Computed properties of BiSbSSe2 (Cm)

This crystal was built from BiSbSTe2 (Cm; itself made from Sb2Te3 by substitution) by replacing Te by Se.

We optimised the atoms and lattice with plane-wave rev-vdW-DF2 in VASP, keeping the symmetry. We then ran the hybrid HSE06@PBE (GPAW) on the result. For comparison we relaxed it with the machine-learned potential PET-OMat-S+D3(BJ).

Computing times, on virtual CPUs of a shared Intel Xeon server
Method | k-points | One run
rev-vdW-DF2 (VASP) | 6×3×6 | not given
GLLB-SC (GPAW) | 6×3×6 | 2 min on 6 CPUs
SCAN (VASP) | 6×3×6 | not given
HSE06@PBE (GPAW) | 3×2×3 | 4.2 min on 4 CPUs
PET-OMat-S+D3(BJ) | n/a | under 1 s on 1 CPU
One run is the wall time to compute the 10-atom cell from scratch, at fixed geometry with those k-points, plus any analysis of its bands, orbitals and charges, which differs between methods.

Spin-orbit coupling is left out of the properties listed below, though the crystal holds Bi and Sb. The formation energy's elemental references include the S8 molecule.

The crystal is monoclinic (Cm). Its primitive cell in extended XYZ format, in Å:
10
Lattice="0 4.0647 0 0.8229 0 -7.0171 -9.5378 -2.0324 0.0676" pbc="T T T"
S -2.67 2.032 -6.341
S -3.077 0 -2.639
Sb -1.879 2.032 -1.375
Sb -7.302 2.032 -2.067
Se -5.515 2.032 -4.139
Se -0.065 0 -0.014
Se -5.931 0 -0.755
Se 0.373 2.032 -3.509
Bi -1.354 0 -4.914
Bi -7.027 0 -5.553

Property | Method and value
Band gap (eV) | rev-vdW-DF2 gives 0.35, HSE06@PBE gives 0.70
Formation energy (eV/atom) | rev-vdW-DF2 gives −0.348, PET-OMat-S+D3(BJ) gives −0.352
Volume per atom (Å³) | rev-vdW-DF2 gives 27.18, PET-OMat-S+D3(BJ) gives 26.62
Bulk modulus (GPa) | PET-OMat-S+D3(BJ) gives 35
Harmonic-mean electron mass (m_e) | rev-vdW-DF2 gives 0.199

In rev-vdW-DF2 the gap is direct; the valence edge is mainly Se p and S p.

At 0 K, PET-OMat-S+D3(BJ) finds no imaginary vibration in a supercell of 80 atoms.